Computed properties of Ge3Pb4C5 (P3m1)

Ge3Pb4C5 was modelled from Ge3Si4C5 (P3m1; itself made from C by substitution) by replacing Si by Pb.

We optimised the atoms and lattice with plane-wave r2SCAN in VASP, keeping the symmetry. For comparison we relaxed it with PBEsol (VASP) and the machine-learned potential PET-OMat-S.

Computing times, on virtual CPUs of a shared Intel Xeon server
Method | k-points | One run
r2SCAN (VASP) | 11×11×2 | not given
r2SCAN (GPAW) | 11×11×2 | 9.9 min on 8 CPUs
PBEsol (VASP) | 11×11×2 | not given
OFR2 (VASP) | 11×11×2 | not given
LAK (VASP) | 11×11×2 | not given
HSE06 (VASP) | 10×10×2 | not given
PET-OMat-S | n/a | under 1 s on 1 CPU
One run is the wall time to compute the 12-atom cell from scratch, at fixed geometry with those k-points, plus any analysis of its bands, orbitals and charges, which differs between methods. HSE06 (VASP) takes its exact exchange from every second k-point along each axis.

An atom moved by 1.2 Å as the cell relaxed, so its bonds may not be those that it was built with. The cell's proportions changed by 29% as it relaxed. A machine-learned potential finds that this structure, once disturbed, distorts and gains at least 233 meV per atom. The formation energy's elemental references include diamond-cubic C. The density of states is a broadened average over interpolated bands, and can be 20% or more from the value at the Fermi level itself.

Property | Method and value
Formation energy (eV/atom) | r2SCAN gives 0.965, PBEsol gives 0.955, PET-OMat-S gives 0.944
Volume per atom (Å³) | r2SCAN gives 17.95, PBEsol gives 17.32, PET-OMat-S gives 18.30
Density of states within 0.4 eV of E_F (states/eV per atom) | r2SCAN gives 0.29, PBEsol gives 0.30

It has no band gap in r2SCAN, and the states at the Fermi level are mainly Pb p and C p. It has none in HSE06 either.

At 0 K, PET-OMat-S finds a vibration that is very soft or unstable. In r2SCAN it is unstable against its elements.

The crystal is trigonal (P3m1). Its primitive cell in extended XYZ format, in Å:
12
Lattice="3.128 0 0 -1.564 2.7089 0 0 0 25.4176" pbc="T T T"
C 0 0 1.632
C 1.564 0.903 5.693
C 1.564 0.903 7.056
C 0 0 12.244
C 0 1.806 12.309
Pb 0 0 8.729
Pb 0 1.806 15.136
Pb 1.564 0.903 20.988
Pb 0 0 24.626
Ge 0 1.806 2.244
Ge 0 1.806 4.784
Ge 1.564 0.903 18.001